Relaxed structures: TaNbC2

Films of TaNbC2 with (010) faces were cut to different thicknesses. Each has the bulk's composition, and bare surfaces. Indices refer to the conventional cell of the ordered crystal (C2/m). On the cubic axes of the simpler crystal in which Nb and Ta aren't told apart, (010) is of the type {110}. The in-plane lattice was held at the bulk's, and all atoms relaxed.

The (010) surface of TaNbC2 (C2/m), 4.7 Å film, relaxed in PBE (GPAW):
12
Lattice="5.4842 -0.0003 0 -1.8263 5.1677 0 0 0 16.1761" pbc="T T F"
C 0.903 1.308 6.496
C 2.755 3.859 6.496
Nb 2.742 0 6.67
Ta -0.913 2.584 6.677
Nb 0 0 8.088
C 3.649 1.284 8.088
Ta 1.829 2.584 8.088
C 0.008 3.884 8.088
Nb 2.742 0 9.506
Ta -0.913 2.584 9.499
C 0.903 1.308 9.68
C 2.755 3.859 9.68

The (010) surface of TaNbC2 (C2/m), 9.5 Å film, relaxed in PBE (GPAW):
24
Lattice="5.4842 -0.0003 0 -1.8263 5.1677 0 0 0 20.9252" pbc="T T F"
C 0.9 1.311 6.495
C 2.758 3.856 6.495
Nb 2.742 0 6.681
Ta -0.913 2.584 6.687
Nb 0 0 7.979
Ta 1.829 2.584 8.007
C 3.66 1.305 8.065
C -0.002 3.862 8.065
Nb 2.742 0 9.627
C 0.911 1.295 9.678
Ta -0.913 2.584 9.668
C 2.746 3.873 9.678
C 3.66 1.289 11.247
C -0.002 3.879 11.247
Ta 0 0 11.257
Nb 1.829 2.584 11.298
Ta 2.742 0 12.918
C 0.911 1.278 12.86
Nb -0.913 2.584 12.946
C 2.746 3.889 12.86
Ta 0 0 14.238
Nb 1.829 2.584 14.244
C 3.671 1.272 14.43
C -0.013 3.895 14.43

The (010) surface of TaNbC2 (C2/m), 14.2 Å film, relaxed in PBE (GPAW):
36
Lattice="5.4842 -0.0003 0 -1.8263 5.1677 0 0 0 25.6743" pbc="T T F"
C 0.897 1.311 6.492
C 2.761 3.856 6.492
Nb 2.742 0 6.689
Ta -0.913 2.584 6.692
Nb 0 0 7.974
Ta 1.829 2.584 7.995
C 3.658 1.304 8.062
C 0 3.863 8.062
Nb 2.742 0 9.649
C 0.908 1.295 9.675
Ta -0.913 2.584 9.673
C 2.75 3.872 9.675
C 3.663 1.285 11.247
C -0.005 3.883 11.247
Ta 0 0 11.268
Nb 1.829 2.584 11.298
Ta 2.742 0 12.837
C 0.918 1.27 12.837
Nb -0.913 2.584 12.837
C 2.74 3.897 12.837
Ta 0 0 14.407
C 3.663 1.285 14.427
Nb 1.829 2.584 14.376
C -0.005 3.883 14.427
Nb 2.742 0 16.025
C 0.908 1.295 15.999
Ta -0.913 2.584 16.002
C 2.75 3.872 15.999
C 3.658 1.304 17.612
C 0 3.863 17.612
Nb 0 0 17.701
Ta 1.829 2.584 17.679
Nb 2.742 0 18.986
Ta -0.913 2.584 18.983
C 0.897 1.311 19.182
C 2.761 3.856 19.182
